Relaxed structures: CaLi2Si2

In CaLi2Si2 at 6 GPa, every Li atom was replaced by Ni, Pd or Au. Each began in the structure of CaLi2Si2, and the atoms and the lattice relaxed at 6 GPa within its symmetry.

CaNi2Si2 (I4/mmm), at 6 GPa, relaxed in LDA (Quantum ESPRESSO):
{"group": "I4/mmm", "cell": {"a": 3.841, "c": 9.376}, "sites": [["Ca", "2a", 0, 0, 0], ["Ni", "4d", 0, 0.5, 0.25], ["Si", "4e", 0, 0, 0.3716]]}
